Relaxed structures: LaAuO2

Superlattices of LaAuO2 and LaAgO2 were built with (001) interfaces. Each has n planes of Au and then n of Ag, and n was varied. Indices refer to the conventional cell of the ordered crystal (P2/c). Each stands free: its atoms and lattice relaxed, so the two kinds of layer share one in-plane lattice. The two pure crystals are given unstrained, in the same structure.

LaAuO2 (P2/c), relaxed in HSE06 (VASP):
{"group": "P2/c", "cell": {"a": 3.92, "b": 8.384, "c": 5.831, "beta": 130.34}, "sites": [["Au", "2c", 0, 0.5, 0], ["La", "2f", 0.5, 0.1403, 0.75], ["O", "2e", 0, 0.0341, 0.25], ["O", "2e", 0, 0.3279, 0.75]]}

LaAuO2 (P2/c), relaxed in SG4 (VASP):
{"group": "P2/c", "cell": {"a": 3.903, "b": 8.36, "c": 5.775, "beta": 131.13}, "sites": [["Au", "2c", 0, 0.5, 0], ["La", "2f", 0.5, 0.1422, 0.75], ["O", "2e", 0, 0.0315, 0.25], ["O", "2e", 0, 0.3264, 0.75]]}

La2AgAuO4 (P-1), 1 + 1 superlattice, relaxed in PBEsol (VASP):
{"group": "P-1", "cell": {"a": 3.844, "b": 4.35, "c": 8.513, "alpha": 91.8, "beta": 90.98, "gamma": 91.28}, "sites": [["Ag", "1g", 0, 0.5, 0.5], ["Au", "1f", 0.5, 0, 0.5], ["La", "2i", 0.2446, 0.2414, 0.8589], ["O", "2i", 0.2488, 0.7481, 0.9665], ["O", "2i", 0.2572, 0.7548, 0.3232]]}

La2AgAuO4 (P-1), 1 + 1 superlattice, relaxed in r2SCAN (VASP):
{"group": "P-1", "cell": {"a": 3.868, "b": 4.406, "c": 8.581, "alpha": 91.9, "beta": 91.21, "gamma": 91.26}, "sites": [["Ag", "1g", 0, 0.5, 0.5], ["Au", "1f", 0.5, 0, 0.5], ["La", "2i", 0.2436, 0.2411, 0.8597], ["O", "2i", 0.2483, 0.7478, 0.9643], ["O", "2i", 0.2604, 0.7548, 0.3229]]}

La2AgAuO4 (P-1), 1 + 1 superlattice, relaxed in SG4 (VASP):
{"group": "P-1", "cell": {"a": 3.84, "b": 4.349, "c": 8.525, "alpha": 91.9, "beta": 91.07, "gamma": 91.29}, "sites": [["Ag", "1g", 0, 0.5, 0.5], ["Au", "1f", 0.5, 0, 0.5], ["La", "2i", 0.244, 0.2409, 0.8592], ["O", "2i", 0.2487, 0.748, 0.9665], ["O", "2i", 0.2583, 0.755, 0.3226]]}

La2AgAuO4 (P2), 2 + 2 superlattice, relaxed in PBEsol (VASP):
{"group": "P2", "cell": {"a": 3.853, "b": 8.469, "c": 8.713, "beta": 91.39}, "sites": [["Ag", "2e", 0.2455, 0.4954, 0.1243], ["Au", "2e", 0.2521, 0.5036, 0.6277], ["La", "1c", 0.5, 0.139, 0], ["La", "1d", 0.5, 0.1441, 0.5], ["La", "2e", 0.0041, 0.8589, 0.2514], ["O", "1a", 0, 0.315, 0], ["O", "1a", 0, 0.9603, 0], ["O", "1b", 0, 0.3345, 0.5], ["O", "1b", 0, 0.973, 0.5], ["O", "2e", 0.4951, 0.6757, 0.7514], ["O", "2e", 0.4982, 0.0334, 0.7481]]}

La2AgAuO4 (P2), 2 + 2 superlattice, relaxed in r2SCAN (VASP):
{"group": "P2", "cell": {"a": 3.878, "b": 8.528, "c": 8.831, "beta": 91.4}, "sites": [["Ag", "2e", 0.2463, 0.4951, 0.1238], ["Au", "2e", 0.251, 0.5039, 0.6284], ["La", "1c", 0.5, 0.1378, 0], ["La", "1d", 0.5, 0.1438, 0.5], ["La", "2e", 0.005, 0.8596, 0.2516], ["O", "1a", 0, 0.3138, 0], ["O", "1a", 0, 0.9572, 0], ["O", "1b", 0, 0.3358, 0.5], ["O", "1b", 0, 0.9717, 0.5], ["O", "2e", 0.4928, 0.6757, 0.7517], ["O", "2e", 0.498, 0.0357, 0.748]]}

La2AgAuO4 (P2), 2 + 2 superlattice, relaxed in SG4 (VASP):
{"group": "P2", "cell": {"a": 3.849, "b": 8.477, "c": 8.712, "beta": 91.41}, "sites": [["Ag", "2e", 0.2455, 0.4951, 0.1247], ["Au", "2e", 0.2522, 0.5039, 0.6274], ["La", "1c", 0.5, 0.1387, 0], ["La", "1d", 0.5, 0.144, 0.5], ["La", "2e", 0.0044, 0.8592, 0.2515], ["O", "1a", 0, 0.3142, 0], ["O", "1a", 0, 0.9601, 0], ["O", "1b", 0, 0.3344, 0.5], ["O", "1b", 0, 0.9733, 0.5], ["O", "2e", 0.4948, 0.6761, 0.7511], ["O", "2e", 0.4982, 0.0335, 0.748]]}

LaAgO2 (P2/c), relaxed in HSE06 (VASP):
{"group": "P2/c", "cell": {"a": 3.817, "b": 8.597, "c": 5.79, "beta": 129.62}, "sites": [["Ag", "2c", 0, 0.5, 0], ["La", "2f", 0.5, 0.1381, 0.75], ["O", "2e", 0, 0.0381, 0.25], ["O", "2e", 0, 0.3227, 0.75]]}

LaAgO2 (P2/c), relaxed in PBEsol (VASP):
{"group": "P2/c", "cell": {"a": 3.808, "b": 8.546, "c": 5.725, "beta": 130.31}, "sites": [["Ag", "2c", 0, 0.5, 0], ["La", "2f", 0.5, 0.1406, 0.75], ["O", "2e", 0, 0.035, 0.25], ["O", "2e", 0, 0.3236, 0.75]]}

LaAgO2 (P2/c), relaxed in r2SCAN (VASP):
{"group": "P2/c", "cell": {"a": 3.829, "b": 8.617, "c": 5.784, "beta": 130.13}, "sites": [["Ag", "2c", 0, 0.5, 0], ["La", "2f", 0.5, 0.1398, 0.75], ["O", "2e", 0, 0.0373, 0.25], ["O", "2e", 0, 0.3233, 0.75]]}

LaAgO2 (P2/c), relaxed in SG4 (VASP):
{"group": "P2/c", "cell": {"a": 3.805, "b": 8.553, "c": 5.724, "beta": 130.26}, "sites": [["Ag", "2c", 0, 0.5, 0], ["La", "2f", 0.5, 0.1403, 0.75], ["O", "2e", 0, 0.035, 0.25], ["O", "2e", 0, 0.323, 0.75]]}
